Crystal record: FeBi2O4 (P4/ncc)

The starting structure is that of Bi2CuO4 (P4/ncc), with Cu replaced by Fe.

VASP relaxed the atoms and the lattice in PBE+U, with PBE PAW potentials (O, Fe_pv, Bi), a 520 eV cutoff, Gaussian smearing of 0.05 eV, U = 5.3 eV on Fe d and 3×3×4 k-points along the computed cell's own vectors. r2SCAN was run once at that geometry, with no U, from the same starting spins. The spins are collinear and spin–orbit coupling is left out, so no moment has an orbital part. An atom's moment is the part within a sphere round it, so the atoms' moments needn't add up to the cell's. In a test, such moments on V to Ni lay typically 0.2 to 0.4 μB from measured ordered moments. In a test, a search of spin orders like the one below ended with antiparallel spins for three in four known antiferromagnets, and with parallel ones for seven in eight ferromagnets.

Computing times, on virtual CPUs of a shared Intel Xeon server
Method | k-points | Work | Runs | Total CPU time
PBE+U (VASP) | 3×3×4 | 1 cell of 28 atoms, relaxed | 6 | 2.5 h
r2SCAN (VASP) | 3×3×4 | 1 cell of 28 atoms, fixed geometry | 1 | 54 min
A total includes any relaxation, mostly from another method's geometry, and further runs for band edges, spin states, other properties or references, whose cells and meshes can differ.

The PBE+U formation energy is against the pure elements, each relaxed by the same method but with no U on Fe. It includes the fitted corrections of Wang et al. (2021) that the Materials Project uses: −0.687 eV for each O and −2.256 eV for each Fe. In a test on known compounds, such values lay typically 0.05 eV per atom from measured enthalpies, and over 0.18 in one case of ten. It doesn't show whether the crystal is stable against other compounds.

Property | Method and value
Net spin moment of the 28-atom cell | PBE+U gives 0.00 μB, r2SCAN gives 0.00 μB
Formation energy | PBE+U gives −1.600 eV/atom
Volume | PBE+U gives 16.44 Å³ per atom

In PBE+U the state given has antiparallel spins that cancel, and a gap at the computed k-points. Its spins started with sizes of 5 μB on Fe. The crystal was first relaxed from a start with parallel spins, and two other patterns of signs were then tried at that geometry. The lower lay 17 meV per atom of Fe below the first state, so it was relaxed in its turn and is the one given. The first had parallel spins, with a net moment of 16.00 μB for this cell. An order that wasn't tried may lie lower. The relaxation kept the symmetry of the atoms and their starting spins. Any distortions of under 0.02 Å were then averaged out.

The crystal is tetragonal (P4/ncc). Its 28-atom cell in extended XYZ format, in Å:
28
Lattice="8.7336 0 0 0 8.7336 0 0 0 6.0339" pbc="T T T"
O 5.275 6.928 5.501
O 2.561 7.826 5.501
O 6.172 0.908 5.501
O 3.459 1.805 5.501
O 7.826 2.561 3.55
O 0.908 6.172 3.55
O 6.928 5.275 3.55
O 1.805 3.459 3.55
O 7.826 6.172 0.533
O 1.805 5.275 0.533
O 6.928 3.459 0.533
O 0.908 2.561 0.533
O 5.275 1.805 2.484
O 3.459 6.928 2.484
O 6.172 7.826 2.484
O 2.561 0.908 2.484
Fe 0 4.367 0.405
Fe 4.367 0 2.612
Fe 4.367 0 5.628
Fe 0 4.367 3.422
Bi 5.887 5.887 1.508
Bi 1.52 7.214 1.508
Bi 7.214 1.52 1.508
Bi 2.847 2.847 1.508
Bi 7.214 7.214 4.525
Bi 2.847 5.887 4.525
Bi 5.887 2.847 4.525
Bi 1.52 1.52 4.525

Spin moments in μB, in the same order of atoms:
PBE+U: −0.04 −0.04 −0.04 −0.04 −0.04 −0.04 −0.04 −0.04 0.04 0.04 0.04 0.04 0.04 0.04 0.04 0.04 3.73 3.73 −3.73 −3.73 0.00 0.00 0.00 0.00 0.00 0.00 0.00 0.00
r2SCAN: −0.07 −0.07 −0.07 −0.07 −0.07 −0.07 −0.07 −0.07 0.07 0.07 0.07 0.07 0.07 0.07 0.07 0.07 3.64 3.64 −3.64 −3.64 0.00 0.00 0.00 0.00 0.00 0.00 0.00 0.00